Relaxed structures: CdZnSi2O6

In CdZnSi2O6, every O atom was replaced by S or Se. Each began in the structure of CdZnSi2O6, and the atoms and the lattice relaxed within its symmetry.

CdZnSi2O6 (R3), relaxed in PBEsol (GPAW):
{"group": "R3", "cell": {"a": 4.848, "c": 14.426}, "sites": [["Cd", "3a", 0, 0, 0.3677], ["O", "9b", 0.0082, 0.6037, 0.4313], ["O", "9b", 0.0407, 0.3401, 0.9037], ["Si", "3a", 0, 0, 0.1617], ["Si", "3a", 0, 0, 0.8385], ["Zn", "3a", 0, 0, 0.6273]]}
